HfZrTa2V4Ge4 (I4mm)

HfZrTa2V4Ge4 was modelled from HfTaV2Ge2 (P4mm) by replacing 50% of the Hf by Zr in an ordered pattern.

How was it computed?
We optimised the atoms and lattice with plane-wave r2SCAN in our DFT code, keeping the symmetry. For comparison we relaxed it with the hybrid HSE06 (our DFT code), PBEsol (our DFT code) and the machine-learned potential MACE-MPA-0.

Computing times, on virtual CPUs of a shared AMD EPYC server
Method | k-points | One run
r2SCAN (our DFT code) | 6×6×6 | 70 s on 1 CPU
PBEsol (our DFT code) | 6×6×6 | 47 s on 1 CPU
rSCAN (GPAW) | 6×6×6 | not given
SCAN+rVV10 (VASP) | 6×6×6 | not given
HSE06 (our DFT code) | 6×6×6 | 87 s on 8 CPUs
MACE-MPA-0 | n/a | under 1 s on 1 CPU
PBEsol+DMFT (w2dynamics) | 8×8×8 | not given
One run is the wall time to compute the 12-atom cell from scratch, at fixed geometry with those k-points, plus any analysis of its bands, orbitals and charges, which differs between methods. DMFT's k-points and times are for primitive cells, which can have fewer atoms, and one run covers its bands and all the iterations of its loop.

HSE06 tends to make a metal's bands too wide and its moments too large, so a GGA is often nearer to measurement. The density of states is a broadened average over interpolated bands, and can be 20% or more from the value at the Fermi level itself.

Where are the atoms?
Tetragonal, I4mm (No. 107), with a = 5.142 Å, c = 14.369 Å
V 8c (0.250, 0.250, 0.3159)
Ge 2a (0, 0, 0.1900), 2a (0, 0, 0.6895), 4b (0, 1/2, 0.4430)
Zr 2a (0, 0, 0.0001)
Hf 2a (0, 0, 0.4998)
Ta 4b (0, 1/2, 0.1368)

What does the calculation predict?
Property | Method and value
Formation energy (eV/atom) | r2SCAN gives −0.579, HSE06 gives −0.661, PBEsol gives −0.570, MACE-MPA-0 gives −0.500
Volume per atom (Å³) | r2SCAN gives 15.83, HSE06 gives 15.73, PBEsol gives 15.52, MACE-MPA-0 gives 15.97
Bulk modulus (GPa) | HSE06 gives 187, PBEsol gives 186, MACE-MPA-0 gives 178
Density of states within 0.4 eV of E_F (states/eV per atom) | r2SCAN gives 0.45, HSE06 gives 0.33, PBEsol gives 0.49

It has no band gap in r2SCAN, and the states at the Fermi level are mainly V d and Ta d. It has none in HSE06 either. Dynamical mean-field theory (PBEsol+DMFT in w2dynamics; U = 4.9 eV and J = 0.64 eV on V d) describes the paramagnet at 600 K. Such results depend on U and J. The paramagnet is a Fermi liquid. It has a mass enhancement of 1.1 and no large unscreened d moment.

What is known of its stability?
At 0 K, r2SCAN finds no imaginary vibration at the zone centre.